Relaxed structures: IrPTe

In IrPTe, every Te atom was replaced by S or Se. Each began in the structure of IrPTe, and the atoms and the lattice relaxed within its symmetry.

IrPTe (Pmn21), relaxed in r2SCAN-L (VASP):
{"group": "Pmn2_1", "cell": {"a": 3.861, "b": 4.981, "c": 6.097}, "sites": [["Ir", "2a", 0, 0.2151, 0.9995], ["P", "2a", 0, 0.0356, 0.3644], ["Te", "2a", 0, 0.4502, 0.6124]]}

IrPS (Pmn21), relaxed in r2SCAN (VASP):
{"group": "Pmn2_1", "cell": {"a": 3.614, "b": 4.59, "c": 5.668}, "sites": [["Ir", "2a", 0, 0.2376, 0.9948], ["P", "2a", 0, 0.0505, 0.3764], ["S", "2a", 0, 0.4355, 0.6051]]}

IrPS (Pmn21), relaxed in PBEsol (VASP):
{"group": "Pmn2_1", "cell": {"a": 3.612, "b": 4.538, "c": 5.64}, "sites": [["Ir", "2a", 0, 0.2409, 0.9946], ["P", "2a", 0, 0.0482, 0.3753], ["S", "2a", 0, 0.4387, 0.6064]]}

IrPS (Pmn21), relaxed in r2SCAN-L (VASP):
{"group": "Pmn2_1", "cell": {"a": 3.623, "b": 4.618, "c": 5.694}, "sites": [["Ir", "2a", 0, 0.2363, 0.995], ["P", "2a", 0, 0.051, 0.3764], ["S", "2a", 0, 0.4348, 0.605]]}

IrPSe (Pmn21), relaxed in PBEsol (VASP):
{"group": "Pmn2_1", "cell": {"a": 3.691, "b": 4.718, "c": 5.802}, "sites": [["Ir", "2a", 0, 0.2262, 0.9976], ["P", "2a", 0, 0.04, 0.3692], ["Se", "2a", 0, 0.4447, 0.6095]]}

IrPSe (Pmn21), relaxed in r2SCAN-L (VASP):
{"group": "Pmn2_1", "cell": {"a": 3.703, "b": 4.804, "c": 5.858}, "sites": [["Ir", "2a", 0, 0.223, 0.9977], ["P", "2a", 0, 0.0429, 0.3702], ["Se", "2a", 0, 0.4418, 0.6084]]}

IrPSe (Pmn21), held on the lattice of IrPTe, relaxed in r2SCAN (VASP):
{"group": "Pmn2_1", "cell": {"a": 3.852, "b": 4.947, "c": 6.07}, "sites": [["Ir", "2a", 0, 0.2207, 0.9983], ["P", "2a", 0, 0.0395, 0.3699], ["Se", "2a", 0, 0.4457, 0.6081]]}

IrPSe (Pmn21), held on the lattice of IrPTe, relaxed in PBEsol (VASP):
{"group": "Pmn2_1", "cell": {"a": 3.84, "b": 4.904, "c": 6.038}, "sites": [["Ir", "2a", 0, 0.2227, 0.9985], ["P", "2a", 0, 0.0365, 0.3684], ["Se", "2a", 0, 0.4485, 0.6094]]}

IrPSe (Pmn21), held on the lattice of IrPTe, relaxed in r2SCAN-L (VASP):
{"group": "Pmn2_1", "cell": {"a": 3.861, "b": 4.981, "c": 6.097}, "sites": [["Ir", "2a", 0, 0.2192, 0.9985], ["P", "2a", 0, 0.0399, 0.3698], ["Se", "2a", 0, 0.4451, 0.608]]}
